Relaxed structures: LiBGeO4

In LiBGeO4, every Ge atom was replaced by Si or Pb. Each began in the structure of LiBGeO4, and the atoms and the lattice relaxed within its symmetry.

LiBGeO4 (I-4), relaxed in r2SCAN:
{"group": "I-4", "cell": {"a": 4.496, "c": 6.908}, "sites": [["B", "2d", 0, 0.5, 0.75], ["Ge", "2a", 0, 0, 0], ["Li", "2b", 0, 0, 0.5], ["O", "8g", 0.1706, 0.713, 0.8679]]}

LiBSiO4 (I-4), relaxed in r2SCAN:
{"group": "I-4", "cell": {"a": 4.391, "c": 6.829}, "sites": [["B", "2d", 0, 0.5, 0.75], ["Li", "2b", 0, 0, 0.5], ["O", "8g", 0.1553, 0.7281, 0.8719], ["Si", "2a", 0, 0, 0]]}

LiBPbO4 (I-4), relaxed in r2SCAN:
{"group": "I-4", "cell": {"a": 4.813, "c": 7.04}, "sites": [["B", "2d", 0, 0.5, 0.75], ["Li", "2b", 0, 0, 0.5], ["O", "8g", 0.1699, 0.3044, 0.6384], ["Pb", "2a", 0, 0, 0]]}

LiBPbO4 (I-4), held on the lattice of LiBGeO4, relaxed in r2SCAN:
{"group": "I-4", "cell": {"a": 4.496, "c": 6.908}, "sites": [["B", "2d", 0, 0.5, 0.75], ["Li", "2b", 0, 0, 0.5], ["O", "8g", 0.17, 0.2809, 0.6429], ["Pb", "2a", 0, 0, 0]]}
